Computed properties of La4InSnGe4 (P4/m)

The starting structure is that of Ce2InGe2 (P4/mbm), with Ce replaced by La and half of the In replaced by Sn in one ordered arrangement.

Our DFT code relaxed the cell in PBE, with our DFT code's soft PAW datasets, plane waves to 420 eV, Gaussian smearing of 0.1 eV. A copy was also relaxed with the machine-learned potential SevenNet-0 and r2SCAN (our DFT code).

Computing times, on virtual CPUs of a shared Intel Xeon (Granite Rapids) server
Method | k-points | One run
PBE (our DFT code) | 4×4×7 | 2.1 min on 1 CPU
r2SCAN (our DFT code) | 4×4×7 | 96 s on 1 CPU
SevenNet-0 | n/a | under 1 s on 1 CPU
One run is the wall time to compute the 10-atom cell from scratch, at fixed geometry with those k-points, plus any analysis of its bands, orbitals and charges, which differs between methods.

The density of states is a broadened average over interpolated bands, and can be 20% or more from the value at the Fermi level itself.

The crystal is tetragonal, P4/m (No. 83), with a = 7.740 Å, c = 4.459 Å. Its sites are Ge 4j (0.384, 0.118, 0); In 1c (1/2, 1/2, 0); Sn 1a (0, 0, 0); La 4k (0.178, 0.318, 1/2).

Property | Method and value
Formation energy (eV/atom) | PBE gives −0.787, SevenNet-0 gives −0.830, r2SCAN gives −0.874
Volume per atom (Å³) | PBE gives 26.71, SevenNet-0 gives 26.67, r2SCAN gives 26.56
Bulk modulus (GPa) | PBE gives 59, SevenNet-0 gives 58
Density of states at E_F (states/eV per atom) | PBE gives 0.48, r2SCAN gives 0.45
Shear modulus (GPa) | PBE gives 29, SevenNet-0 gives 17
Highest phonon at Γ (cm⁻¹) | PBE gives 204, SevenNet-0 gives 182

It has no band gap in PBE. With 5×5×9 k-points in place of 4×4×7, PBE gives a density of states at E_F of 0.44 states/eV per atom. PBEsol in the program GPAW has no result, as it didn't converge within the allowed steps.

At 0 K, PBE finds no imaginary vibration at the zone centre.